Monoclinic InSb5Se4Te5 from first principles

The starting structure is that of Sb2Te3 (R-3m), with 1/6 of the Sb replaced by In and 4/9 of the Te replaced by Se in one ordered arrangement.

How was it computed?
Our DFT code relaxed the cell in r2SCAN+D3(BJ), with our DFT code's soft PAW datasets, plane waves to 500 eV, Gaussian smearing of 0.02 eV. A copy was also relaxed with the hybrid HSE06+D3 (VASP) and rVV10 (our DFT code).

Computing times, on virtual CPUs of a shared AMD EPYC server
Method | k-points | One run
r2SCAN+D3(BJ) (our DFT code) | 6×6×3 | 3.4 min on 2 CPUs
r2SCAN+D3(BJ) (VASP) | 6×6×3 | not given
rVV10 (our DFT code) | 6×6×3 | 2.3 min on 2 CPUs
r2SCAN+rVV10 (VASP) | 6×6×3 | not given
TASK (VASP) | 6×6×3 | not given
HSE06+D3 (VASP) | 3×3×1 | not given
sX-LDA (VASP) | 4×4×2 | not given
One run is the wall time to compute the 15-atom cell from scratch, at fixed geometry with those k-points, plus any analysis of its bands, orbitals and charges, which differs between methods. Semilocal runs correct the energies, forces and stresses of HSE06+D3 (VASP) for a coarse k-mesh, and a single run's time leaves them out.

Spin-orbit coupling is left out of the properties listed below, though the crystal holds Sb and Te. HSE06+D3 (VASP): In tests on layered crystals, this functional mostly had a layer's own lattice within 1%, but put the layers 2 to 3% too far apart. The HSE06+D3 k-mesh is coarse, which can put its gap about 0.1 eV off.

What does the calculation predict?
Property | r2SCAN+D3(BJ) | HSE06+D3 | rVV10
Band gap (eV) | 0.41 | 0.55 | n/a
Formation energy (eV/atom) | −0.232 | n/a | −0.191
Volume per atom (Å³) | 30.34 | 30.09 | 31.55

In r2SCAN+D3(BJ) the gap is indirect; the valence edge is mainly Te p.

What is known of its stability?
At 0 K, the machine-learned potential MACE-MPA-0+D3(BJ) finds no imaginary vibration in a supercell of 60 atoms.

Where are the atoms?
The crystal is monoclinic (Cm). Its primitive cell in POSCAR format:
InSb5Se4Te5
1.0
0 -4.1513 0
-10.7735 2.0757 -0.0393
4.7534 0 -10.1575
Se In Sb Te
4 1 5 5
Direct
0.5138 0.0276 0.3292
0.1514 0.3028 0.6686
0.992 0.984 0.9842
0.3355 0.6709 0.9977
0.4074 0.8148 0.8232
0.2654 0.5309 0.1927
0.0709 0.1418 0.8044
0.9282 0.8565 0.177
0.739 0.478 0.8164
0.5906 0.1812 0.1859
0.183 0.366 0.3538
0.816 0.632 0.6575
0.6671 0.3343 0.006
0.8611 0.7223 0.3611
0.4785 0.957 0.6424